Mn2S3O (Pmn21)

This crystal was derived from MnO2 (Pnma) by replacing 75% of the O by S in an ordered pattern.

How was it computed?
The geometry is from PBEsol (VASP, 520 eV cutoff) under symmetry constraints.

Computing times, on virtual CPUs of a shared server
Method | k-points | One run
PBEsol (VASP) | 3×10×6 | 3.2 min on 8 CPUs
One run is the wall time to compute the 12-atom cell from scratch, at fixed geometry with those k-points, plus any analysis of its bands, orbitals and charges, which differs between methods.

The density of states is a broadened average over interpolated bands, and can be 20% or more from the value at the Fermi level itself. The formation energy's elemental references include antiferromagnetic fcc Mn and the S8 molecule. Bulk Mn2S3O was computed with parallel spins. At its relaxed geometry under PBEsol, one antiparallel start ends about 25 meV per magnetic atom lower, so the moment, gap and stability given are not the ground state's.

Where are the atoms?
{"space_group": "Pmn21 (No. 31)", "abc_angstrom": [3.122, 9.964, 5.881], "angles": [90, 90, 90], "sites": [["S", "2a", 0, 0.994, 0.113], ["S", "2a", 0, 0.4794, 0.4366], ["S", "2a", 0, 0.2483, 0.7556], ["O", "2a", 0, 0.7276, 0.6664], ["Mn", "2a", 0, 0.8724, 0.4583], ["Mn", "2a", 0, 0.378, 0.0699]]}

What does the calculation predict?
Property | PBEsol
Formation energy (eV/atom) | −0.753
Spin moment per atom (μB) | 0.94
Volume per atom (Å³) | 15.24
Density of states within 0.4 eV of E_F (states/eV per atom) | 0.44

It has no band gap in PBEsol, and the states at the Fermi level are mainly Mn d and S p.